Relaxed structures: Ba2SrCaSe4

In Ba2SrCaSe4, a fraction x of the Se atoms was replaced by S. Every composition used one cell of 8 atoms with 4 of these sites, and the atoms and the lattice relaxed.

Ba2SrCaSe4 (P2/m), relaxed in HSE06:
{"group": "P2/m", "cell": {"a": 7.801, "b": 4.505, "c": 7.819, "beta": 109.42}, "sites": [["Ba", "1a", 0, 0, 0], ["Ba", "1e", 0.5, 0.5, 0], ["Ca", "1g", 0.5, 0, 0.5], ["Se", "2m", 0.2497, 0, 0.7326], ["Se", "2n", 0.2622, 0.5, 0.2708], ["Sr", "1f", 0, 0.5, 0.5]]}

Ba2SrCaSe4 (P2/m), relaxed in PBEsol:
{"group": "P2/m", "cell": {"a": 7.702, "b": 4.449, "c": 7.72, "beta": 109.42}, "sites": [["Ba", "1a", 0, 0, 0], ["Ba", "1e", 0.5, 0.5, 0], ["Ca", "1g", 0.5, 0, 0.5], ["Se", "2m", 0.2498, 0, 0.7323], ["Se", "2n", 0.2626, 0.5, 0.2713], ["Sr", "1f", 0, 0.5, 0.5]]}

Ba2SrCaSe3S (Pm), relaxed in PBEsol:
{"group": "Pm", "cell": {"a": 7.64, "b": 4.402, "c": 7.661, "beta": 109.54}, "sites": [["Ba", "1a", 0.0022, 0, 0.9976], ["Ba", "1b", 0.4943, 0.5, 0.9935], ["Ca", "1a", 0.4964, 0, 0.5029], ["S", "1a", 0.2494, 0, 0.7328], ["Se", "1a", 0.7504, 0, 0.267], ["Se", "1b", 0.2636, 0.5, 0.2727], ["Se", "1b", 0.7372, 0.5, 0.7282], ["Sr", "1b", 0.0065, 0.5, 0.5053]]}

Ba2SrCaSe3S (Pm), relaxed in r2SCAN:
{"group": "Pm", "cell": {"a": 7.742, "b": 4.46, "c": 7.768, "beta": 109.52}, "sites": [["Ba", "1a", 0.0021, 0, 0.9977], ["Ba", "1b", 0.4945, 0.5, 0.9937], ["Ca", "1a", 0.4966, 0, 0.5027], ["S", "1a", 0.2492, 0, 0.7323], ["Se", "1a", 0.7507, 0, 0.2674], ["Se", "1b", 0.2636, 0.5, 0.2731], ["Se", "1b", 0.7371, 0.5, 0.728], ["Sr", "1b", 0.0062, 0.5, 0.5051]]}

Ba2SrCaSe2S2 (P2/m), relaxed in PBEsol:
{"group": "P2/m", "cell": {"a": 7.583, "b": 4.36, "c": 7.604, "beta": 109.69}, "sites": [["Ba", "1a", 0, 0, 0], ["Ba", "1e", 0.5, 0.5, 0], ["Ca", "1g", 0.5, 0, 0.5], ["S", "2m", 0.2488, 0, 0.7337], ["Se", "2n", 0.2638, 0.5, 0.2732], ["Sr", "1f", 0, 0.5, 0.5]]}

Ba2SrCaSe2S2 (P2/m), relaxed in r2SCAN:
{"group": "P2/m", "cell": {"a": 7.683, "b": 4.416, "c": 7.71, "beta": 109.67}, "sites": [["Ba", "1a", 0, 0, 0], ["Ba", "1e", 0.5, 0.5, 0], ["Ca", "1g", 0.5, 0, 0.5], ["S", "2m", 0.2486, 0, 0.7333], ["Se", "2n", 0.2639, 0.5, 0.2735], ["Sr", "1f", 0, 0.5, 0.5]]}

Ba2SrCaSeS3 (Pm), relaxed in PBEsol:
{"group": "Pm", "cell": {"a": 7.502, "b": 4.322, "c": 7.527, "beta": 109.53}, "sites": [["Ba", "1a", 0.0053, 0, 0.0057], ["Ba", "1b", 0.4976, 0.5, 0.0036], ["Ca", "1a", 0.4936, 0, 0.4953], ["S", "1a", 0.2494, 0, 0.7318], ["S", "1a", 0.7508, 0, 0.2665], ["S", "1b", 0.2631, 0.5, 0.2724], ["Se", "1b", 0.7365, 0.5, 0.7273], ["Sr", "1b", 0.0038, 0.5, 0.4974]]}

Ba2SrCaSeS3 (Pm), relaxed in r2SCAN:
{"group": "Pm", "cell": {"a": 7.6, "b": 4.378, "c": 7.632, "beta": 109.51}, "sites": [["Ba", "1a", 0.0051, 0, 0.0055], ["Ba", "1b", 0.4976, 0.5, 0.0034], ["Ca", "1a", 0.4939, 0, 0.4957], ["S", "1a", 0.2492, 0, 0.7313], ["S", "1a", 0.7509, 0, 0.2668], ["S", "1b", 0.2632, 0.5, 0.2728], ["Se", "1b", 0.7364, 0.5, 0.727], ["Sr", "1b", 0.0037, 0.5, 0.4975]]}
